Relaxed structures: WMoIn2As2

Films of WMoIn2As2 with (100) faces were cut to different thicknesses. Each has the bulk's composition, and bare surfaces. Indices refer to the conventional cell of the ordered crystal (C2/m). The in-plane lattice was held at the bulk's, and all atoms relaxed.

The (100) surface of WMoIn2As2 (C2/m), 4.7 Å film, relaxed in PBEsol (VASP):
6
Lattice="3.3302 0 0 0 6.7738 0 0 0 16.3161" pbc="T T F"
In 0 3.468 6.533
As 0 0.065 6.925
W 1.665 1.747 8.158
Mo 1.665 5.134 8.158
As 0 3.428 9.391
In 0 0.025 9.783

The (100) surface of WMoIn2As2 (C2/m), 9.3 Å film, relaxed in PBEsol (VASP):
12
Lattice="3.3302 0 0 0 6.7738 0 0 0 20.9848" pbc="T T F"
In 0 1.2 5.307
As 0 5.936 7.175
As 0 2.652 7.714
W 1.665 0.798 8.409
Mo 1.665 4.467 8.488
In 0 6.073 10.299
In 1.665 2.554 10.686
Mo 0 4.159 12.497
W 0 1.055 12.575
As 1.665 5.975 13.271
As 1.665 2.691 13.81
In 1.665 0.653 15.678

The (100) surface of WMoIn2As2 (C2/m), 14.0 Å film, relaxed in PBEsol (VASP):
18
Lattice="3.3302 0 0 0 6.7738 0 0 0 25.6535" pbc="T T F"
In 0 2.621 5.268
As 0 0.093 6.596
Mo 1.665 5.378 7.875
As 0 3.396 8.048
W 1.665 1.471 8.15
In 0 6.504 9.833
In 1.665 2.034 10.954
As 1.665 5.166 11.744
W 0 0.106 12.827
Mo 0 3.493 12.827
As 1.665 1.821 13.91
In 1.665 4.953 14.699
In 0 0.483 15.82
W 1.665 5.516 17.504
As 0 3.59 17.606
Mo 1.665 1.608 17.778
As 0 0.12 19.057
In 0 4.365 20.386

The (100) surface of WMoIn2As2 (C2/m), 18.7 Å film, relaxed in PBEsol (VASP):
24
Lattice="3.3302 0 0 0 6.7738 0 0 0 30.3221" pbc="T T F"
In 0 1.947 4.99
As 0 6.599 6.857
As 0 3.428 7.378
W 1.665 1.515 8.009
Mo 1.665 5.218 8.313
In 0 0.261 9.939
In 1.665 2.864 10.341
As 1.665 5.284 11.4
Mo 0 3.594 12.643
W 0 6.561 12.883
As 1.665 1.703 13.08
In 1.665 4.824 14.645
In 0 0.522 15.677
As 0 3.643 17.242
W 1.665 5.559 17.439
Mo 1.665 1.752 17.679
As 0 0.062 18.922
In 0 2.482 19.981
In 1.665 5.086 20.383
Mo 0 0.128 22.01
W 0 3.832 22.313
As 1.665 1.918 22.944
As 1.665 5.521 23.465
In 1.665 3.4 25.332
